Relaxed structures: In3GaSe3S

Biaxial strain was applied to In3GaSe3S in the (0001) plane. Positive strain is tensile. Indices refer to the conventional cell of the ordered crystal (P3m1). The atoms and the rest of the lattice relaxed, so that the only stress is the imposed one.

In3GaSe3S (P3m1), relaxed in PBE+D3(BJ) (our DFT code):
{"group": "P3m1", "cell": {"a": 3.929, "c": 16.344}, "sites": [["Ga", "1c", "2/3", "1/3", 0.9198], ["In", "1b", "1/3", "2/3", 0.4136], ["In", "1b", "1/3", "2/3", 0.5841], ["In", "1c", "2/3", "1/3", 0.0808], ["S", "1a", 0, 0, 0.1514], ["Se", "1a", 0, 0, 0.8519], ["Se", "1c", "2/3", "1/3", 0.3318], ["Se", "1c", "2/3", "1/3", 0.6665]]}

In3GaSe3S (P3m1), relaxed in r2SCAN+rVV10 (our DFT code):
{"group": "P3m1", "cell": {"a": 3.912, "c": 16.55}, "sites": [["Ga", "1c", "2/3", "1/3", 0.9213], ["In", "1b", "1/3", "2/3", 0.4147], ["In", "1b", "1/3", "2/3", 0.5826], ["In", "1c", "2/3", "1/3", 0.0796], ["S", "1a", 0, 0, 0.1487], ["Se", "1a", 0, 0, 0.8553], ["Se", "1c", "2/3", "1/3", 0.3348], ["Se", "1c", "2/3", "1/3", 0.663]]}

In3GaSe3S (P3m1), relaxed in LDA (SIESTA):
{"group": "P3m1", "cell": {"a": 3.896, "c": 16.024}, "sites": [["Ga", "1c", "2/3", "1/3", 0.9201], ["In", "1b", "1/3", "2/3", 0.4127], ["In", "1b", "1/3", "2/3", 0.5838], ["In", "1c", "2/3", "1/3", 0.0817], ["S", "1a", 0, 0, 0.1543], ["Se", "1a", 0, 0, 0.8504], ["Se", "1c", "2/3", "1/3", 0.3292], ["Se", "1c", "2/3", "1/3", 0.6677]]}

In3GaSe3S (P3m1), -3% biaxial strain in the (0001) plane, relaxed in PBE+D3(BJ) (our DFT code):
{"group": "P3m1", "cell": {"a": 3.811, "c": 16.684}, "sites": [["Ga", "1c", "2/3", "1/3", 0.9212], ["In", "1b", "1/3", "2/3", 0.4157], ["In", "1b", "1/3", "2/3", 0.5823], ["In", "1c", "2/3", "1/3", 0.0785], ["S", "1a", 0, 0, 0.1521], ["Se", "1a", 0, 0, 0.8516], ["Se", "1c", "2/3", "1/3", 0.3316], ["Se", "1c", "2/3", "1/3", 0.667]]}

In3GaSe3S (P3m1), -3% biaxial strain in the (0001) plane, relaxed in r2SCAN+rVV10 (our DFT code):
{"group": "P3m1", "cell": {"a": 3.795, "c": 16.898}, "sites": [["Ga", "1c", "2/3", "1/3", 0.9226], ["In", "1b", "1/3", "2/3", 0.4168], ["In", "1b", "1/3", "2/3", 0.5809], ["In", "1c", "2/3", "1/3", 0.0773], ["S", "1a", 0, 0, 0.1493], ["Se", "1a", 0, 0, 0.8549], ["Se", "1c", "2/3", "1/3", 0.3347], ["Se", "1c", "2/3", "1/3", 0.6635]]}

In3GaSe3S (P3m1), -3% biaxial strain in the (0001) plane, relaxed in LDA (SIESTA):
{"group": "P3m1", "cell": {"a": 3.779, "c": 16.411}, "sites": [["Ga", "1c", "2/3", "1/3", 0.9219], ["In", "1b", "1/3", "2/3", 0.4149], ["In", "1b", "1/3", "2/3", 0.5817], ["In", "1c", "2/3", "1/3", 0.0794], ["S", "1a", 0, 0, 0.1545], ["Se", "1a", 0, 0, 0.8506], ["Se", "1c", "2/3", "1/3", 0.3294], ["Se", "1c", "2/3", "1/3", 0.6676]]}

In3GaSe3S (P3m1), -1.5% biaxial strain in the (0001) plane, relaxed in PBE+D3(BJ) (our DFT code):
{"group": "P3m1", "cell": {"a": 3.87, "c": 16.521}, "sites": [["Ga", "1c", "2/3", "1/3", 0.9206], ["In", "1b", "1/3", "2/3", 0.4147], ["In", "1b", "1/3", "2/3", 0.5831], ["In", "1c", "2/3", "1/3", 0.0796], ["S", "1a", 0, 0, 0.1518], ["Se", "1a", 0, 0, 0.8518], ["Se", "1c", "2/3", "1/3", 0.3318], ["Se", "1c", "2/3", "1/3", 0.6666]]}

In3GaSe3S (P3m1), -1.5% biaxial strain in the (0001) plane, relaxed in r2SCAN+rVV10 (our DFT code):
{"group": "P3m1", "cell": {"a": 3.853, "c": 16.729}, "sites": [["Ga", "1c", "2/3", "1/3", 0.9219], ["In", "1b", "1/3", "2/3", 0.4158], ["In", "1b", "1/3", "2/3", 0.5818], ["In", "1c", "2/3", "1/3", 0.0784], ["S", "1a", 0, 0, 0.149], ["Se", "1a", 0, 0, 0.8551], ["Se", "1c", "2/3", "1/3", 0.3348], ["Se", "1c", "2/3", "1/3", 0.6632]]}

In3GaSe3S (P3m1), -1.5% biaxial strain in the (0001) plane, relaxed in LDA (SIESTA):
{"group": "P3m1", "cell": {"a": 3.837, "c": 16.22}, "sites": [["Ga", "1c", "2/3", "1/3", 0.921], ["In", "1b", "1/3", "2/3", 0.4139], ["In", "1b", "1/3", "2/3", 0.5827], ["In", "1c", "2/3", "1/3", 0.0805], ["S", "1a", 0, 0, 0.1544], ["Se", "1a", 0, 0, 0.8505], ["Se", "1c", "2/3", "1/3", 0.3294], ["Se", "1c", "2/3", "1/3", 0.6677]]}

In3GaSe3S (P3m1), +1.5% biaxial strain in the (0001) plane, relaxed in PBE+D3(BJ) (our DFT code):
{"group": "P3m1", "cell": {"a": 3.988, "c": 16.154}, "sites": [["Ga", "1c", "2/3", "1/3", 0.919], ["In", "1b", "1/3", "2/3", 0.4124], ["In", "1b", "1/3", "2/3", 0.5852], ["In", "1c", "2/3", "1/3", 0.0821], ["S", "1a", 0, 0, 0.1512], ["Se", "1a", 0, 0, 0.8519], ["Se", "1c", "2/3", "1/3", 0.3317], ["Se", "1c", "2/3", "1/3", 0.6664]]}

In3GaSe3S (P3m1), +1.5% biaxial strain in the (0001) plane, relaxed in r2SCAN+rVV10 (our DFT code):
{"group": "P3m1", "cell": {"a": 3.971, "c": 16.359}, "sites": [["Ga", "1c", "2/3", "1/3", 0.9206], ["In", "1b", "1/3", "2/3", 0.4135], ["In", "1b", "1/3", "2/3", 0.5836], ["In", "1c", "2/3", "1/3", 0.0809], ["S", "1a", 0, 0, 0.1485], ["Se", "1a", 0, 0, 0.8554], ["Se", "1c", "2/3", "1/3", 0.3347], ["Se", "1c", "2/3", "1/3", 0.6628]]}

In3GaSe3S (P3m1), +1.5% biaxial strain in the (0001) plane, relaxed in LDA (SIESTA):
{"group": "P3m1", "cell": {"a": 3.954, "c": 15.793}, "sites": [["Ga", "1c", "2/3", "1/3", 0.9188], ["In", "1b", "1/3", "2/3", 0.4115], ["In", "1b", "1/3", "2/3", 0.5853], ["In", "1c", "2/3", "1/3", 0.083], ["S", "1a", 0, 0, 0.1542], ["Se", "1a", 0, 0, 0.85], ["Se", "1c", "2/3", "1/3", 0.329], ["Se", "1c", "2/3", "1/3", 0.6683]]}

In3GaSe3S (P3m1), +3% biaxial strain in the (0001) plane, relaxed in PBE+D3(BJ) (our DFT code):
{"group": "P3m1", "cell": {"a": 4.047, "c": 15.919}, "sites": [["Ga", "1c", "2/3", "1/3", 0.918], ["In", "1b", "1/3", "2/3", 0.4109], ["In", "1b", "1/3", "2/3", 0.5864], ["In", "1c", "2/3", "1/3", 0.0838], ["S", "1a", 0, 0, 0.1513], ["Se", "1a", 0, 0, 0.8519], ["Se", "1c", "2/3", "1/3", 0.3312], ["Se", "1c", "2/3", "1/3", 0.6666]]}

In3GaSe3S (P3m1), +3% biaxial strain in the (0001) plane, relaxed in r2SCAN+rVV10 (our DFT code):
{"group": "P3m1", "cell": {"a": 4.03, "c": 16.156}, "sites": [["Ga", "1c", "2/3", "1/3", 0.9199], ["In", "1b", "1/3", "2/3", 0.4122], ["In", "1b", "1/3", "2/3", 0.5846], ["In", "1c", "2/3", "1/3", 0.0824], ["S", "1a", 0, 0, 0.1484], ["Se", "1a", 0, 0, 0.8555], ["Se", "1c", "2/3", "1/3", 0.3344], ["Se", "1c", "2/3", "1/3", 0.6627]]}

In3GaSe3S (P3m1), +3% biaxial strain in the (0001) plane, relaxed in LDA (SIESTA):
{"group": "P3m1", "cell": {"a": 4.013, "c": 15.577}, "sites": [["Ga", "1c", "2/3", "1/3", 0.918], ["In", "1b", "1/3", "2/3", 0.4099], ["In", "1b", "1/3", "2/3", 0.5864], ["In", "1c", "2/3", "1/3", 0.0846], ["S", "1a", 0, 0, 0.1543], ["Se", "1a", 0, 0, 0.8501], ["Se", "1c", "2/3", "1/3", 0.3284], ["Se", "1c", "2/3", "1/3", 0.6683]]}

In3GaSe3S (P3m1), +3% biaxial strain in the (0001) plane, other dimensions held, relaxed in PBE+D3(BJ) (our DFT code):
{"group": "P3m1", "cell": {"a": 4.047, "c": 16.347}, "sites": [["Ga", "1c", "2/3", "1/3", 0.9197], ["In", "1b", "1/3", "2/3", 0.413], ["In", "1b", "1/3", "2/3", 0.5847], ["In", "1c", "2/3", "1/3", 0.0818], ["S", "1a", 0, 0, 0.1482], ["Se", "1a", 0, 0, 0.8547], ["Se", "1c", "2/3", "1/3", 0.3347], ["Se", "1c", "2/3", "1/3", 0.6633]]}

In3GaSe3S (P3m1), +3% biaxial strain in the (0001) plane, other dimensions held, relaxed in r2SCAN+rVV10 (our DFT code):
{"group": "P3m1", "cell": {"a": 4.03, "c": 16.542}, "sites": [["Ga", "1c", "2/3", "1/3", 0.9216], ["In", "1b", "1/3", "2/3", 0.4138], ["In", "1b", "1/3", "2/3", 0.5828], ["In", "1c", "2/3", "1/3", 0.0808], ["S", "1a", 0, 0, 0.1457], ["Se", "1a", 0, 0, 0.8583], ["Se", "1c", "2/3", "1/3", 0.3374], ["Se", "1c", "2/3", "1/3", 0.6595]]}

In3GaSe3S (P3m1), +3% biaxial strain in the (0001) plane, other dimensions held, relaxed in LDA (SIESTA):
{"group": "P3m1", "cell": {"a": 4.013, "c": 16.024}, "sites": [["Ga", "1c", "2/3", "1/3", 0.92], ["In", "1b", "1/3", "2/3", 0.4119], ["In", "1b", "1/3", "2/3", 0.5843], ["In", "1c", "2/3", "1/3", 0.0828], ["S", "1a", 0, 0, 0.1513], ["Se", "1a", 0, 0, 0.8533], ["Se", "1c", "2/3", "1/3", 0.3319], ["Se", "1c", "2/3", "1/3", 0.6646]]}
